Crystal record: SrAu4In2 (I4/mmm)

This crystal was derived from CaAu4Ag2 (I4/mmm) by replacing Ag by In, then replacing Ca by Sr.

Method
The geometry is from r2SCAN (VASP, 450 eV cutoff) under symmetry constraints. Values from the hybrid HSE06 (VASP), PBEsol (VASP) and the machine-learned potential PET-MAD-S 1.6 follow a separate relaxation.

Computing times, on virtual CPUs of a shared Intel Xeon server
Method | k-points | One run
r2SCAN (VASP) | 8×8×8 | 4.1 min on 2 CPUs
PBEsol (VASP) | 8×8×8 | 3.4 min on 1 CPU
HSE06 (VASP) | 6×6×6 | 13 min on 16 CPUs
PET-MAD-S 1.6 | n/a | under 1 s on 1 CPU
One run is the wall time to compute the 7-atom cell from scratch, at fixed geometry with those k-points, plus any analysis of its bands, orbitals and charges, which differs between methods. HSE06 (VASP) takes its exact exchange from every second k-point along each axis.

HSE06 tends to make a metal's bands too wide and its moments too large, so a GGA is often nearer to measurement. The density of states is a broadened average over interpolated bands, and can be 20% or more from the value at the Fermi level itself.

Structure
data_SrAu4In2
_symmetry_space_group_name_H-M 'I4/mmm'
_symmetry_Int_Tables_number 139
_cell_length_a 7.209
_cell_length_b 7.209
_cell_length_c 5.801
_cell_angle_alpha 90
_cell_angle_beta 90
_cell_angle_gamma 90
loop_
_atom_site_label
_atom_site_fract_x
_atom_site_fract_y
_atom_site_fract_z
Sr1 0 0 0
In1 0 0.5 0.25
Au1 0.3057 0.3057 0

Stability
At 0 K, PET-MAD-S 1.6 finds a vibration that is very soft or unstable.

Properties
Property | r2SCAN | HSE06 | PBEsol | PET-MAD-S 1.6
Formation energy (eV/atom) | −0.497 | −0.452 | −0.442 | −0.478
Volume per atom (Å³) | 21.53 | 21.57 | 20.89 | 21.55
Bulk modulus (GPa) | n/a | n/a | n/a | 74
Density of states at E_F (states/eV per atom) | 0.28 | 0.26 | 0.31 | n/a

It has no band gap in r2SCAN. It has none in HSE06 either.